Orthorhombic CaMn3Pt4O12 from first principles

The starting structure is that of CaCu3Pt4O12 (Im-3), with Cu replaced by Mn.

VASP relaxed the atoms and the lattice in PBE+U, with PBE PAW potentials (O, Ca_pv, Mn_pv, Pt), a 520 eV cutoff, Gaussian smearing of 0.05 eV, U = 3.9 eV on Mn d and 4×4×4 k-points along the computed cell's own vectors. r2SCAN was run once at that geometry, with no U, from the same starting spins. The spins are collinear and spin–orbit coupling is left out, so no moment has an orbital part. An atom's moment is the part within a sphere round it, so the atoms' moments needn't add up to the cell's. In a test, such moments on V to Ni lay typically 0.2 to 0.4 μB from measured ordered moments. In a test, a search of spin orders like the one below ended with antiparallel spins for three in four known antiferromagnets, and with parallel ones for seven in eight ferromagnets.

Computing times, on virtual CPUs of a shared Intel Xeon server
Method | k-points | Work | Runs | Total CPU time
PBE+U (VASP) | 4×4×4 | 1 cell of 20 atoms, relaxed | 8 | 2 h
r2SCAN (VASP) | 4×4×4 | 1 cell of 20 atoms, fixed geometry | 1 | 39 min
A total includes any relaxation, mostly from another method's geometry, and further runs for band edges, spin states, other properties or references, whose cells and meshes can differ.

A machine-learned potential finds that the relaxed structure, once disturbed, distorts and gains about 25 meV per atom or more. The relaxed crystal lies within 0.1 Å of the higher symmetry Im-3. In a test of crystals so near a higher symmetry, about one in twenty had stopped over 1 meV per atom short of its minimum. In a metal, r2SCAN tends to overstate moments. The PBE+U formation energy is against the pure elements, each relaxed by the same method but with no U on Mn. It includes the fitted corrections of Wang et al. (2021) that the Materials Project uses: −0.687 eV for each O and −1.668 eV for each Mn. In a test on known compounds, such values lay typically 0.05 eV per atom from measured enthalpies, and over 0.18 in one case of ten. It doesn't show whether the crystal is stable against other compounds.

The crystal is orthorhombic (Immm). Its 20-atom cell in fractional coordinates:
a, b, c = 6.698, 6.698, 6.698 Å; α, β, γ = 109.31°, 109.75°, 109.36°
O 0.6988 0.8236 0.5224
O 0.6988 0.1764 0.8752
O 0.3012 0.8236 0.1248
O 0.3012 0.1764 0.4776
O 0.8222 0.5199 0.6977
O 0.1778 0.8755 0.6977
O 0.8222 0.1245 0.3023
O 0.1778 0.4801 0.3023
O 0.5132 0.6929 0.8203
O 0.8726 0.6929 0.1797
O 0.1274 0.3071 0.8203
O 0.4868 0.3071 0.1797
Ca 0 0 0
Mn 0.5 0.5 0
Mn 0.5 0 0.5
Mn 0 0.5 0.5
Pt 0 0 0.5
Pt 0.5 0 0
Pt 0 0.5 0
Pt 0.5 0.5 0.5

Spin moments in μB, in the same order of atoms:
PBE+U: 0.01 0.01 0.01 0.01 0.01 0.01 0.01 0.01 −0.01 −0.01 −0.01 −0.01 0.01 4.42 4.48 −4.50 0.07 0.07 0.07 0.07
r2SCAN: 0.01 0.01 0.01 0.01 0.01 0.01 0.01 0.01 −0.01 −0.01 −0.01 −0.01 0.01 4.22 4.26 −4.28 0.09 0.09 0.09 0.09

Net spin moment of the 20-atom cell: PBE+U gives 4.97 μB, r2SCAN gives 4.86 μB
Formation energy: PBE+U gives −1.468 eV/atom
Volume: PBE+U gives 11.57 Å³ per atom

In PBE+U the state given has antiparallel spins that don't cancel, and no gap or one of under 0.1 eV. Its spins started with sizes of 5 μB on Mn. The crystal was first relaxed from a start with parallel spins, and one other pattern of signs was then tried at that geometry. That lay 2 meV per atom of Mn below the first state, so it was relaxed in its turn and is the one given. The first had parallel spins, with a net moment of 14.94 μB for this cell. So small a difference leaves the true order open. The relaxation kept the symmetry of the atoms and their starting spins. Any distortions of under 0.02 Å were then averaged out. The crystal started in the space group Im-3 and ended in Immm. That change may belong to this one state at 0 K, and need not be seen in a sample.